Relaxed structures: Sr3As4

Films of Sr3As4 with (010) faces were cut to different thicknesses. Each has the bulk's composition, and bare surfaces. The in-plane lattice was held at the bulk's, and all atoms relaxed.

The (010) surface of Sr3As4 (Fdd2), 4.4 Å film, relaxed in r2SCAN (VASP):
7
Lattice="6.0127 0 0 -3.0063 7.4709 0 0 0 15.961" pbc="T T F"
Sr 1.481 0.283 6.623
As 4.471 1.266 6.66
As 3.041 4.948 7.663
Sr -0.088 3.735 7.981
As 3.041 2.523 8.298
As -1.542 6.205 9.302
Sr 1.481 7.188 9.338

The (010) surface of Sr3As4 (Fdd2), 8.9 Å film, relaxed in r2SCAN (VASP):
14
Lattice="6.0127 0 0 -3.0063 7.4709 0 0 0 20.4069" pbc="T T F"
As 4.486 1.227 6.54
Sr 1.466 0.185 6.582
As 2.954 5 7.733
As 2.973 2.502 8.016
Sr -0.086 3.622 8.104
As -1.482 6.155 9.312
Sr 1.573 7.457 9.452
Sr 3.076 3.721 10.955
As 0.022 2.419 11.095
Sr -1.589 7.358 12.303
As 1.47 6.238 12.391
As 4.457 1.265 12.674
Sr -0.037 3.92 13.825
As 2.983 4.963 13.867

The (010) surface of Sr3As4 (Fdd2), 13.3 Å film, relaxed in r2SCAN (VASP):
21
Lattice="6.0127 0 0 -3.0063 7.4709 0 0 0 24.8528" pbc="T T F"
As 4.467 1.268 6.512
Sr 1.448 0.23 6.564
As 2.952 5.044 7.707
As 2.959 2.547 7.991
Sr -0.097 3.669 8.054
As -1.499 6.205 9.305
Sr 4.557 0.003 9.416
Sr 3.115 3.797 10.92
As 0.049 2.438 11.018
Sr 1.426 0 12.426
As 1.42 6.189 12.384
As 4.426 1.282 12.469
As 3.055 5.033 13.835
Sr 0.108 3.673 13.933
Sr 1.551 7.468 15.437
As 1.507 1.266 15.548
Sr 2.909 3.802 16.799
As -0.047 4.924 16.862
As -0.055 2.427 17.146
As 1.461 6.203 18.341
Sr -1.558 7.241 18.289
